Computed properties of Ca3Hg2As2P2 (Cm)

Ca3Hg2As2P2 was derived from Ca3Zn2As4 (C2/m) by replacing Zn by Hg, then replacing 50% of the As by P in an ordered pattern.

We optimised the atoms and lattice with plane-wave r2SCAN in our DFT code, keeping the symmetry. For comparison we relaxed it with PBEsol (our DFT code) and the machine-learned potential PET-OMAD-S.

Computing times, on virtual CPUs of a shared AMD EPYC server
Method | k-points | One run
r2SCAN (our DFT code) | 8×6×8 | 3.8 min on 1 CPU
r2SCAN (VASP) | 8×6×8 | not given
PBEsol (our DFT code) | 8×6×8 | 2.4 min on 1 CPU
r2SCAN+SOC (our DFT code) | 8×6×8 | 2.1 min on 4 CPUs
HSE06 (our DFT code) | 8×6×8 | 1.8 min on 12 CPUs
PET-OMAD-S | n/a | under 1 s on 1 CPU
One run is the wall time to compute the 9-atom cell from scratch, at fixed geometry with those k-points, plus any analysis of its bands, orbitals and charges, which differs between methods.

The formation energy's elemental references include orthorhombic P. The density of states is a broadened average over interpolated bands, and can be 20% or more from the value at the Fermi level itself.

Property | r2SCAN | PBEsol | PET-OMAD-S
Formation energy (eV/atom) | −0.816 | −0.732 | −0.741
Volume per atom (Å³) | 23.17 | 22.28 | 22.22
Bulk modulus (GPa) | n/a | n/a | 52
Density of states within 0.4 eV of E_F (states/eV per atom) | 0.08 | 0.13 | n/a

It has no band gap in r2SCAN.

At 0 K, PET-OMAD-S finds no imaginary vibration in a supercell of 36 atoms. Its r2SCAN energy of mixing from Ca3Hg2As4 and Ca3Hg2P4 in the C2/m structure is +8 meV/atom.

The crystal is monoclinic (Cm). Its primitive cell in POSCAR format:
Ca3Hg2As2P2
1.0
0 4.3271 0
-2.6285 0 6.1636
7.8096 -2.1636 0.0208
Ca Hg P As
3 2 2 2
Direct
0.9998 0.9934 0.9996
0.1452 0.5816 0.2904
0.8587 0.4153 0.7174
0.3393 0.0252 0.6786
0.6568 0.9849 0.3135
0.209 0.2211 0.418
0.4903 0.6698 0.9806
0.7896 0.7696 0.5791
0.5114 0.3391 0.0227